Relaxed structures: FeCoNi2B2

In FeCoNi2B2, one Co atom in 6 was replaced by Mn, Zn or Ir. All runs used one cell of 36 atoms, in which the atoms and the lattice relaxed.

FeCoNi2B2 (Cm), spin-polarized, relaxed in r2SCAN:
{"group": "Cm", "cell": {"a": 7.01, "b": 4.186, "c": 5.006, "beta": 134.37}, "sites": [["B", "4b", 0.4972, 0.2409, 0.9984], ["Co", "2a", 0.3396, 0.5, 0.1686], ["Fe", "2a", 0.3321, 0, 0.4954], ["Ni", "2a", 0.1619, 0, 0.8311], ["Ni", "2a", 0.172, 0.5, 0.5081]]}

FeCoNi2B2 (Cm), spin-polarized, relaxed in PBEsol:
{"group": "Cm", "cell": {"a": 6.958, "b": 4.161, "c": 4.952, "beta": 134.51}, "sites": [["B", "4b", 0.0006, 0.2536, 0.0009], ["Co", "2a", 0.3306, 0, 0.1654], ["Fe", "2a", 0.1667, 0, 0.5009], ["Ni", "2a", 0.1672, 0.5, 0.8305], ["Ni", "2a", 0.3344, 0.5, 0.5013]]}

FeCoNi2B2 (Cm), spin-polarized, relaxed in HSE06:
{"group": "Cm", "cell": {"a": 7.136, "b": 4.233, "c": 5.041, "beta": 134.66}, "sites": [["B", "4b", 0.0012, 0.265, 0.0041], ["Co", "2a", 0.3267, 0, 0.4902], ["Fe", "2a", 0.1618, 0, 0.8276], ["Ni", "2a", 0.1736, 0.5, 0.5089], ["Ni", "2a", 0.3356, 0.5, 0.165]]}

FeCoNi2B2 (Cm), spin-polarized, relaxed in HISS:
{"group": "Cm", "cell": {"a": 7.139, "b": 4.214, "c": 5.062, "beta": 134.68}, "sites": [["B", "4b", 0.0041, 0.2684, 0.0049], ["Co", "2a", 0.1598, 0, 0.4861], ["Fe", "2a", 0.1658, 0.5, 0.8254], ["Ni", "2a", 0.3281, 0, 0.1621], ["Ni", "2a", 0.338, 0.5, 0.5166]]}

Mn substituting for Co in FeCoNi2B2 (Cm), 1 in 6, spin-polarized, relaxed in r2SCAN:
36
Lattice="0.0042 0 7.0481 7.1567 0 0.0041 -3.5784 6.2845 -0.0021" pbc="T T T"
B 3.555 0.989 0.012
B -0.008 3.108 0.005
B 3.571 3.177 0.007
B -0.023 5.295 0.01
Ni 5.413 0 0.59
Ni 1.825 2.104 0.584
Ni -1.753 4.18 0.582
Co 4.175 2.094 1.735
Co 0.597 4.19 1.733
Mn 0.623 0 1.771
Ni 2.997 0 1.788
Ni -0.601 2.099 1.752
Ni 2.978 4.186 1.754
Fe 5.365 0 2.94
Fe 1.793 2.1 2.94
Fe -1.785 4.185 2.938
B 3.575 1.072 3.546
B 3.577 3.128 3.542
B -0.002 3.157 3.54
B -0.003 5.213 3.544
B -0.013 1.074 3.561
B 3.566 5.21 3.563
Ni 1.82 0 4.118
Ni 5.382 2.097 4.112
Ni 1.804 4.187 4.11
Co 4.2 0 5.26
Ni 6.562 0 5.3
Co 0.602 2.113 5.253
Ni 2.973 2.079 5.317
Ni -0.605 4.206 5.315
Co 4.18 4.171 5.255
Fe 5.346 2.086 6.448
Fe 1.767 4.198 6.446
Fe 1.75 0 6.456
B 0.008 1.112 7.017
B 3.586 5.173 7.019

Mn substituting for Co in FeCoNi2B2 (Cm), 1 in 6, spin-polarized, relaxed in PBEsol:
36
Lattice="0.0119 0 6.9821 7.0512 0 0.0119 -3.5256 6.2526 -0.006" pbc="T T T"
Ni 5.315 0 0.599
Ni 1.773 2.097 0.587
Ni -1.752 4.155 0.581
Mn 0.603 0 1.748
Ni -0.592 2.081 1.739
Co 4.109 2.086 1.737
Co 0.583 4.166 1.731
Ni 2.933 4.172 1.745
Ni 2.939 0 1.766
Fe 5.313 0 2.922
Fe 1.773 2.076 2.909
Fe -1.753 4.176 2.903
B 0.007 1.064 3.52
B 3.537 1.065 3.502
B 0.01 3.137 3.489
B 3.536 3.116 3.495
B 0.011 5.187 3.496
B 3.532 5.189 3.526
Ni 1.789 0 4.088
Ni 5.29 2.087 4.086
Ni 1.765 4.165 4.08
Co 4.116 0 5.238
Co 0.586 2.094 5.223
Ni -0.593 4.174 5.249
Co 4.112 4.159 5.229
Ni 6.461 0 5.261
Ni 2.933 2.079 5.255
Fe 1.756 0 6.427
Fe 5.293 2.076 6.401
Fe 1.768 4.176 6.395
B 3.534 1.031 6.986
B 0.019 1.094 6.951
B 0.013 3.116 6.974
B 3.539 3.137 6.98
B 0.008 5.222 6.98
B 3.544 5.159 6.957

Mn substituting for Co in FeCoNi2B2 (Cm), 1 in 6, spin-polarized, relaxed in HSE06:
36
Lattice="0.0235 0 7.2046 7.1745 0 0.0238 -3.5873 6.3101 -0.0119" pbc="T T T"
B 3.584 1.033 0.03
B -0.006 3.156 0.018
B 3.582 3.154 0.03
B -0.004 5.277 0.018
Ni 5.408 0 0.644
Ni 1.8 2.08 0.601
Ni -1.787 4.23 0.589
Mn 0.648 0 1.827
Ni 3.032 0 1.803
Ni -0.577 2.088 1.783
Co 4.186 2.112 1.807
Co 0.598 4.198 1.795
Ni 3.011 4.222 1.795
Fe 5.353 0 3.035
Fe 1.808 2.125 2.974
Fe -1.779 4.185 2.962
B 3.61 1.134 3.641
B 3.588 3.122 3.642
B 0.001 3.188 3.63
B 0.023 5.177 3.629
B -0.033 1.035 3.672
B 3.554 5.276 3.684
Ni 1.883 0 4.157
Ni 5.408 2.109 4.236
Ni 1.821 4.201 4.225
Co 4.175 0 5.424
Ni 6.565 0 5.42
Co 0.595 2.103 5.384
Ni 3.007 2.105 5.432
Ni -0.58 4.206 5.42
Co 4.182 4.207 5.396
Fe 1.818 0 6.538
Fe 5.411 2.105 6.602
Fe 1.824 4.205 6.591
B 0.012 1.021 7.147
B 3.6 5.289 7.159

Mn substituting for Co in FeCoNi2B2 (Cm), 1 in 6, spin-polarized, relaxed in HISS:
36
Lattice="-0.01 0 7.2604 7.1823 0 -0.0102 -3.5911 6.2931 0.0051" pbc="T T T"
B 3.568 0.956 0.025
B -0.021 3.094 0.019
B 3.571 3.199 0.014
B -0.023 5.337 0.03
Ni 5.446 0 0.591
Ni 1.801 2.071 0.594
Ni -1.79 4.222 0.599
Mn 0.641 0 1.809
Co 4.194 2.103 1.765
Co 0.603 4.191 1.77
Ni 3.015 4.2 1.847
Ni 3.036 0 1.88
Ni -0.576 2.093 1.852
Fe 5.353 0 3.008
Fe 1.806 2.125 2.985
Fe -1.785 4.168 2.99
B 3.591 1.131 3.65
B -0.063 1.064 3.674
B 3.582 3.088 3.653
B -0.009 3.205 3.658
B 0 5.162 3.655
B 3.528 5.229 3.669
Ni 1.791 0 4.166
Ni 5.394 2.099 4.229
Ni 1.803 4.194 4.234
Co 4.189 0 5.412
Co 0.583 2.115 5.399
Co 4.174 4.178 5.394
Ni 6.615 0 5.478
Ni 2.995 2.087 5.506
Ni -0.596 4.206 5.511
Fe 1.765 0 6.566
Fe 5.347 2.095 6.616
Fe 1.756 4.198 6.621
B -0.019 1.141 7.225
B 3.572 5.152 7.22

Zn substituting for Co in FeCoNi2B2 (Cm), 1 in 6, spin-polarized, relaxed in r2SCAN:
36
Lattice="-0.0011 0 7.0627 7.1398 0 -0.0011 -3.5699 6.2914 0.0006" pbc="T T T"
B 3.56 0.994 0.018
B -0.009 3.093 0.008
B 3.561 3.198 0.007
B -0.01 5.297 0.018
Ni 5.416 0 0.578
Ni 1.82 2.086 0.585
Ni -1.75 4.205 0.586
Co 4.157 2.107 1.741
Co 0.587 4.185 1.742
Zn 0.657 0 1.764
Ni 3.005 0 1.778
Ni -0.584 2.071 1.768
Ni 2.986 4.221 1.768
Fe 5.37 0 2.951
Fe 1.807 2.118 2.953
Fe -1.763 4.173 2.953
B 3.572 1.028 3.544
B -0.015 3.127 3.546
B 3.555 3.164 3.545
B 0.003 5.263 3.545
B -0.047 1.145 3.602
B 3.523 5.147 3.602
Ni 1.77 0 4.102
Ni 5.331 2.094 4.13
Ni 1.761 4.197 4.13
Co 4.168 0 5.292
Ni 6.552 0 5.297
Co 0.625 2.12 5.272
Ni 2.967 2.088 5.314
Ni -0.602 4.203 5.314
Co 4.195 4.171 5.272
Fe 1.757 0 6.43
Fe 5.319 2.104 6.467
Fe 1.749 4.187 6.467
B -0.023 1.151 6.983
B 3.547 5.141 6.982

Zn substituting for Co in FeCoNi2B2 (Cm), 1 in 6, spin-polarized, relaxed in PBEsol:
36
Lattice="0.0065 0 7.0177 7.0431 0 0.0066 -3.5215 6.2579 -0.0033" pbc="T T T"
B 3.524 1.031 0.01
B -0.003 3.11 0
B 3.519 3.148 0.003
B 0.003 5.227 0.007
Ni 5.338 0 0.595
Ni 1.771 2.083 0.593
Ni -1.75 4.175 0.59
Co 4.099 2.107 1.744
Co 0.578 4.151 1.741
Zn 0.654 0 1.757
Ni 2.985 0 1.765
Ni -0.586 2.049 1.754
Ni 2.935 4.209 1.757
Fe 1.784 2.102 2.931
Fe -1.738 4.156 2.928
Fe 5.309 0 2.955
B 3.523 1.065 3.508
B -0.003 3.127 3.503
B 3.519 3.131 3.506
B 0.001 5.193 3.505
B -0.024 1.158 3.582
B 3.497 5.1 3.586
Ni 1.744 0 4.084
Ni 5.256 2.089 4.12
Ni 1.734 4.169 4.117
Co 4.107 0 5.252
Ni 6.471 0 5.265
Co 0.594 2.114 5.25
Ni 2.93 2.074 5.287
Co 4.116 4.144 5.253
Ni -0.592 4.184 5.283
Fe 1.753 0 6.412
Fe 5.271 2.085 6.44
Fe 1.749 4.173 6.437
B -0.002 1.15 6.925
B 3.519 5.108 6.928

Zn substituting for Co in FeCoNi2B2 (Cm), 1 in 6, spin-polarized, relaxed in HSE06:
36
Lattice="0.0163 0 7.1877 7.1376 0 0.0165 -3.5688 6.3712 -0.0082" pbc="T T T"
B -0.023 3.117 0.048
B -0.008 5.386 0.044
B 3.561 0.985 0.052
B 3.545 3.255 0.056
Ni 5.44 0 0.594
Ni 1.814 2.101 0.591
Ni -1.755 4.27 0.583
Zn 0.653 0 1.795
Ni 3.003 0 1.788
Ni -0.574 2.089 1.79
Co 4.152 2.138 1.794
Co 0.583 4.234 1.786
Ni 2.995 4.282 1.798
Fe 5.391 0 3.034
Fe 1.855 2.153 2.985
Fe -1.714 4.218 2.977
B 3.58 0.978 3.595
B -0.032 1.211 3.64
B 0.018 3.11 3.587
B 3.587 3.261 3.596
B 3.536 5.16 3.649
B 0.012 5.394 3.587
Ni 1.739 0 4.155
Ni 5.335 2.127 4.228
Ni 1.766 4.245 4.22
Co 4.163 0 5.398
Ni 6.576 0 5.413
Co 0.599 2.133 5.385
Ni 3.007 2.116 5.403
Co 4.167 4.238 5.393
Ni -0.562 4.255 5.395
Fe 1.774 0 6.526
Fe 5.316 2.136 6.6
Fe 1.747 4.235 6.592
B -0.012 1.196 7.145
B 3.556 5.175 7.153

Ir substituting for Co in FeCoNi2B2 (Cm), 1 in 6, spin-polarized, relaxed in r2SCAN:
36
Lattice="-0.0138 0 7.0075 7.2398 0 -0.0144 -3.6199 6.3254 0.0072" pbc="T T T"
B 3.627 0.994 -0.002
B -0.011 3.116 0.004
B 3.609 3.21 -0.003
B 0.007 5.331 0.005
Ni 5.428 0 0.531
Ni 1.864 2.103 0.55
Ni -1.756 4.223 0.557
Ir 0.584 0 1.722
Co 4.249 2.099 1.696
Co 0.629 4.226 1.703
Ni 3.055 0 1.776
Ni -0.641 2.19 1.799
Ni 2.979 4.135 1.792
Fe 5.372 0 2.91
Fe 1.793 2.126 2.918
Fe -1.827 4.2 2.926
B 3.61 1.116 3.519
B 3.608 3.11 3.527
B -0.012 3.215 3.534
B -0.01 5.209 3.526
B 3.586 5.266 3.547
B -0.034 1.059 3.554
Ni 1.866 0 4.059
Ni 5.449 2.111 4.075
Ni 1.829 4.215 4.082
Co 4.219 0 5.195
Co 0.624 2.099 5.218
Co 4.244 4.226 5.211
Ni 6.603 0 5.273
Ni 3.012 2.116 5.28
Ni -0.607 4.209 5.287
Fe 1.783 0 6.365
Fe 5.384 2.121 6.418
Fe 1.764 4.204 6.425
B -0.048 1.172 6.999
B 3.572 5.153 6.992

Ir substituting for Co in FeCoNi2B2 (Cm), 1 in 6, spin-polarized, relaxed in PBEsol:
36
Lattice="0.0069 0 6.9807 7.103 0 0.0068 -3.5515 6.2963 -0.0034" pbc="T T T"
Ni 5.311 0 0.56
Ni 1.793 2.106 0.575
Ni -1.759 4.19 0.572
Ir 0.575 0 1.736
Co 4.145 2.09 1.73
Co 0.594 4.206 1.726
Ni 3.012 0 1.763
Ni -0.624 2.171 1.763
Ni 2.928 4.125 1.766
Fe 5.318 0 2.932
Fe 1.795 2.106 2.914
Fe -1.757 4.19 2.911
B -0.008 1.129 3.538
B 3.56 1.088 3.501
B 3.559 3.127 3.505
B 0.008 3.169 3.502
B 0.009 5.208 3.498
B 3.543 5.167 3.542
Ni 1.803 0 4.081
Ni 5.325 2.103 4.087
Ni 1.773 4.193 4.084
Co 4.145 0 5.212
Co 0.598 2.11 5.229
Ni -0.593 4.204 5.249
Co 4.15 4.186 5.232
Ni 6.516 0 5.253
Ni 2.958 2.093 5.252
Fe 1.808 0 6.387
Fe 5.329 2.105 6.398
Fe 1.777 4.191 6.395
B -0.016 1.149 6.941
B 3.536 5.147 6.944
B 3.576 1.049 6.975
B 0.008 3.144 6.971
B 3.559 3.152 6.975
B 0.024 5.247 6.971

Ir substituting for Co in FeCoNi2B2 (Cm), 1 in 6, spin-polarized, relaxed in HSE06:
36
Lattice="-0.0167 0 7.0929 7.2731 0 -0.0175 -3.6365 6.4022 0.0087" pbc="T T T"
B -0.04 1.207 0.048
B -0.007 3.149 0.026
B 3.629 3.253 0.018
B 3.596 5.195 0.039
Ni 1.92 2.101 0.53
Ni -1.717 4.301 0.539
Ni 5.421 0 0.566
Ir 0.583 0 1.721
Ni 3.085 0 1.75
Co 4.261 2.165 1.741
Co 0.625 4.237 1.75
Ni -0.66 2.171 1.816
Ni 2.977 4.231 1.807
Fe 1.764 2.154 2.936
Fe -1.872 4.248 2.945
Fe 5.356 0 2.978
B -0.02 0.976 3.593
B 3.662 1.178 3.564
B 3.588 3.066 3.555
B -0.049 3.336 3.564
B 0.025 5.224 3.573
B 3.616 5.426 3.584
Ni 1.912 0 4.07
Ni 5.515 2.146 4.124
Ni 1.878 4.256 4.132
Co 4.248 0 5.261
Co 0.58 2.118 5.278
Ni 3.02 2.133 5.338
Ni -0.617 4.269 5.346
Co 4.217 4.284 5.269
Ni 6.622 0 5.361
Fe 1.754 0 6.415
Fe 5.413 2.162 6.486
Fe 1.776 4.24 6.495
B 3.648 1.026 7.08
B 0.011 5.376 7.089

Ir substituting for Co in FeCoNi2B2 (Cm), 1 in 6, spin-polarized, relaxed in HISS:
36
Lattice="-0.0018 0 7.1472 7.2304 0 -0.0023 -3.6152 6.3706 0.0011" pbc="T T T"
B 3.599 0.998 0.01
B -0.013 1.169 0.044
B 0.007 3.164 0.026
B 3.623 3.207 0.025
B 3.602 5.202 0.043
B -0.016 5.373 0.011
Ni 1.88 2.145 0.541
Ni -1.735 4.225 0.542
Ni 5.398 0 0.577
Ir 0.577 0 1.734
Ni 3.063 0 1.785
Co 4.234 2.139 1.771
Ni -0.642 2.162 1.82
Co 0.619 4.231 1.773
Ni 2.973 4.208 1.819
Fe 5.335 0 2.978
Fe 1.77 2.146 2.955
Fe -1.845 4.224 2.956
B -0.016 0.947 3.629
B 3.634 1.109 3.608
B 3.58 3.026 3.581
B -0.035 3.344 3.583
B 0.019 5.262 3.609
B 3.599 5.424 3.628
Ni 1.854 0 4.145
Ni 5.486 2.125 4.152
Ni 1.87 4.245 4.153
Co 4.243 0 5.349
Co 0.576 2.126 5.309
Co 4.191 4.244 5.308
Ni 6.633 0 5.428
Ni 3.024 2.118 5.373
Ni -0.592 4.253 5.374
Fe 1.824 0 6.497
Fe 5.401 2.119 6.523
Fe 1.786 4.252 6.525
